Magnetic moments of Sr8Rh2Co3 (P4mm)

The starting structure is that of Sr8Rh5 (Pm-3m), with the Rh on one of its sites replaced by Co.

Method
VASP relaxed the atoms and the lattice in PBE, with PBE PAW potentials (Co, Sr_sv, Rh_pv), a 520 eV cutoff, Gaussian smearing of 0.1 eV and 4×4×2 k-points along the computed cell's own vectors. The spins are collinear and spin–orbit coupling is left out, so no moment has an orbital part. An atom's moment is the part within a sphere round it, so the atoms' moments needn't add up to the cell's. In a test, such moments on V to Ni lay typically 0.2 to 0.4 μB from measured ordered moments. In a test, a search of spin orders like the one below ended with antiparallel spins for three in four known antiferromagnets, and with parallel ones for seven in eight ferromagnets.

Computing times, on virtual CPUs of a shared Intel Xeon server
Method | k-points | Work | Runs | Total CPU time
PBE (VASP) | 4×4×2 | 1 cell of 26 atoms, relaxed | 9 | 25 h
A total includes any relaxation, mostly from another method's geometry, and further runs for band edges, spin states, other properties or references, whose cells and meshes can differ.

The relaxed crystal lies within 0.1 Å of the higher symmetry Pm-3m. In a test of crystals so near a higher symmetry, about one in twenty had stopped over 1 meV per atom short of its minimum. The PBE formation energy is against the pure elements, each relaxed by the same method, and has no fitted corrections. In a test on known compounds, such values lay typically 0.05 eV per atom from measured enthalpies, and over 0.18 in one case of ten.

Results
Property | Method and value
Net spin moment of the 26-atom cell | PBE gives 0.00 μB
Formation energy | PBE gives 0.310 eV/atom
Volume | PBE gives 30.90 Å³ per atom

In PBE the state given has antiparallel spins that cancel, and no gap or one of under 0.1 eV. Its spins started with sizes of 2.5 μB on Co. The cell was doubled to hold this order. The crystal was first relaxed from a start with parallel spins, and two other patterns of signs were then tried at that geometry. The lower lay 12 meV per atom of Co below the first state, so it was relaxed in its turn and is the one given. The first had parallel spins, with a net moment of 7.54 μB for this cell. An order that wasn't tried may lie lower. The relaxation kept the symmetry of the atoms and their starting spins. Any distortions of under 0.02 Å were then averaged out. The crystal started in the space group Pm-3m and ended in P4mm. That change may belong to this one state at 0 K, and need not be seen in a sample.

As the formation energy is positive, the crystal is unstable against its elements in this method.

Structure
The crystal is tetragonal (P4mm). Its 26-atom cell in fractional coordinates:
a, b, c = 7.396, 7.396, 14.686 Å; α, β, γ = 90°, 90°, 90°
Co 0.5 0.5 0.0015
Co 0.5 0 0.25
Co 0 0.5 0.25
Co 0.5 0.5 0.5015
Co 0.5 0 0.75
Co 0 0.5 0.75
Sr 0.2507 0.2507 0.3746
Sr 0.2506 0.7494 0.1253
Sr 0.7494 0.2506 0.1253
Sr 0.7493 0.7493 0.3746
Sr 0.7494 0.7494 0.1253
Sr 0.7493 0.2507 0.3746
Sr 0.2507 0.7493 0.3746
Sr 0.2506 0.2506 0.1253
Sr 0.2507 0.2507 0.8746
Sr 0.2506 0.7494 0.6253
Sr 0.7494 0.2506 0.6253
Sr 0.7493 0.7493 0.8746
Sr 0.7494 0.7494 0.6253
Sr 0.7493 0.2507 0.8746
Sr 0.2507 0.7493 0.8746
Sr 0.2506 0.2506 0.6253
Rh 0 0 0.9999
Rh 0.5 0.5 0.249
Rh 0 0 0.4999
Rh 0.5 0.5 0.749

Spin moments in μB, in the same order of atoms:
PBE: 1.32 1.36 1.36 −1.32 −1.36 −1.36 −0.01 −0.04 −0.04 −0.01 −0.04 −0.01 −0.01 −0.04 0.01 0.04 0.04 0.01 0.04 0.01 0.01 0.04 −0.01 0.18 0.01 −0.18